Crystal record: TiVMo6N8 (P-3m1)

This crystal was modelled from TiMo3N4 (P63mc; itself made from MoN by substitution) by replacing 50% of the Ti by V in an ordered pattern.

Method
Structure relaxed by PBEsol in the program VASP. Relaxed separately: the machine-learned potential MACE-MPA-0.

Computing times, on virtual CPUs of a shared server
Method | k-points | One run
PBEsol (VASP) | 7×7×6 | 2.6 min on 8 CPUs
r2SCAN (VASP) | 7×7×6 | 5.9 min on 8 CPUs
MACE-MPA-0 | n/a | under 1 s on 1 CPU
One run is the wall time to compute the 16-atom cell from scratch, at fixed geometry with those k-points, plus any analysis of its bands, orbitals and charges, which differs between methods.

A machine-learned potential finds that this structure, once disturbed, distorts and gains at least 5 meV per atom. The density of states is a broadened average over interpolated bands, and can be 20% or more from the value at the Fermi level itself.

Structure
The crystal is trigonal (P-3m1). Its primitive cell in fractional coordinates:
a, b, c = 5.641, 5.641, 5.569 Å; α, β, γ = 90°, 90°, 120°
N 0.8366 0.1634 0.7385
N 0.6732 0.8366 0.2433
N 0.1634 0.3268 0.2433
N 0.8366 0.6732 0.7385
N 0.3268 0.1634 0.7385
N 0.1634 0.8366 0.2433
N 0.6667 0.3333 0.2408
N 0.3333 0.6667 0.7409
V 0 0 0.4909
Ti 0 0 0.9909
Mo 0.5 0.5 0.4909
Mo 0 0.5 0.9909
Mo 0.5 0 0.9909
Mo 0.5 0 0.4909
Mo 0 0.5 0.4909
Mo 0.5 0.5 0.9909

Properties
Property | Method and value
Formation energy (eV/atom) | PBEsol gives −0.857, MACE-MPA-0 gives −0.582
Volume per atom (Å³) | PBEsol gives 9.59, MACE-MPA-0 gives 9.84
Bulk modulus (GPa) | MACE-MPA-0 gives 379
Density of states within 0.4 eV of E_F (states/eV per atom) | PBEsol gives 0.47

It has no band gap in PBEsol, and the states at the Fermi level are mainly Mo d.

Stability
At 0 K, MACE-MPA-0 finds it unstable, with imaginary vibration at the zone centre (down to 59i cm⁻¹).